CaMgPb2P4 (Ama2)

CaMgPb2P4 was modelled from CaMgSi2P4 (I-4) by replacing Si by Pb, then rearranging the Pb and Ca atoms into a pattern of space group Ama2.

Method
VASP relaxed the cell in r2SCAN, with PBE PAW potentials (Mg, P, Ca_sv, Pb_d), a 450 eV cutoff, Gaussian smearing of 0.1 eV. A copy was also relaxed with PBEsol (VASP) and the machine-learned potential MACE-MPA-0.

Computing times, on virtual CPUs of a shared Intel Xeon server
Method | k-points | One run
r2SCAN (VASP) | 4×4×4 | not given
r2SCAN (GPAW) | 4×4×4 | 8.4 min on 8 CPUs
PBEsol (VASP) | 4×4×4 | not given
rSCAN (VASP) | 4×4×4 | not given
SCAN+rVV10 (VASP) | 4×4×4 | not given
HSE06 (VASP) | 3×3×2 | not given
MACE-MPA-0 | n/a | under 1 s on 1 CPU
One run is the wall time to compute the 16-atom cell from scratch, at fixed geometry with those k-points, plus any analysis of its bands, orbitals and charges, which differs between methods.

The formation energy's elemental references include orthorhombic P. The density of states is a broadened average over interpolated bands, and can be 20% or more from the value at the Fermi level itself.

Structure
data_CaMgPb2P4
_symmetry_space_group_name_H-M 'Ama2'
_symmetry_Int_Tables_number 40
_cell_length_a 8.555
_cell_length_b 8.778
_cell_length_c 12.367
_cell_angle_alpha 90
_cell_angle_beta 90
_cell_angle_gamma 90
loop_
_atom_site_label
_atom_site_fract_x
_atom_site_fract_y
_atom_site_fract_z
Mg1 0.75 0.2373 0.2522
Pb1 0 0 0.4935
Ca1 0 0 0.0008
Pb2 0.25 0.2227 0.2481
P1 0.5022 0.2438 0.3703
P2 0.75 0.0125 0.1329
P3 0.25 0.4977 0.1319

Properties
Formation energy (eV/atom): r2SCAN gives −0.209, PBEsol gives −0.071, MACE-MPA-0 gives −0.116
Volume per atom (Å³): r2SCAN gives 29.02, PBEsol gives 28.56, MACE-MPA-0 gives 29.49
Bulk modulus (GPa): MACE-MPA-0 gives 36
Density of states within 0.4 eV of E_F (states/eV per atom): r2SCAN gives 0.24, PBEsol gives 0.28

It has no band gap in r2SCAN, and the states at the Fermi level are mainly P p.

Stability
At 0 K, MACE-MPA-0 finds no imaginary vibration at the zone centre. In r2SCAN another ordering, of space group C2, lies 57 meV/atom lower.